Relaxed structures: PbTiO3

Superlattices of PbTiO3 and PbZrO3 were built with (001) interfaces. Each has n planes of Ti and then n of Zr, and n was varied. Each stands free: its atoms and lattice relaxed, so the two kinds of layer share one in-plane lattice. The two pure crystals are given unstrained, in the same structure.

Pb2ZrTiO6 (P4mm), 1 + 1 superlattice, relaxed in PBE (GPAW):
{"group": "P4mm", "cell": {"a": 3.992, "c": 8.953}, "sites": [["O", "1b", 0.5, 0.5, 0.5112], ["O", "1b", 0.5, 0.5, 0.9858], ["O", "2c", 0, 0.5, 0.2322], ["O", "2c", 0, 0.5, 0.7513], ["Pb", "1a", 0, 0, 0.0575], ["Pb", "1a", 0, 0, 0.5836], ["Ti", "1b", 0.5, 0.5, 0.7895], ["Zr", "1b", 0.5, 0.5, 0.2955]]}

Pb2ZrTiO6 (P4mm), 2 + 2 superlattice, relaxed in PBE (GPAW):
{"group": "P4mm", "cell": {"a": 3.976, "c": 18.243}, "sites": [["O", "1b", 0.5, 0.5, 0.2471], ["O", "1b", 0.5, 0.5, 0.511], ["O", "1b", 0.5, 0.5, 0.748], ["O", "1b", 0.5, 0.5, 0.9855], ["O", "2c", 0, 0.5, 0.109], ["O", "2c", 0, 0.5, 0.3733], ["O", "2c", 0, 0.5, 0.6315], ["O", "2c", 0, 0.5, 0.8683], ["Pb", "1a", 0, 0, 0.0234], ["Pb", "1a", 0, 0, 0.2885], ["Pb", "1a", 0, 0, 0.5492], ["Pb", "1a", 0, 0, 0.7846], ["Ti", "1b", 0.5, 0.5, 0.6519], ["Ti", "1b", 0.5, 0.5, 0.8896], ["Zr", "1b", 0.5, 0.5, 0.1416], ["Zr", "1b", 0.5, 0.5, 0.4055]]}

PbZrO3 (P4mm), unstable to distortion according to a learned potential, relaxed in PBE (GPAW):
{"group": "P4mm", "cell": {"a": 4.151, "c": 4.316}, "sites": [["O", "1b", 0.5, 0.5, 0.0194], ["O", "2c", 0, 0.5, 0.4855], ["Pb", "1a", 0, 0, 0.1359], ["Zr", "1b", 0.5, 0.5, 0.5639]]}
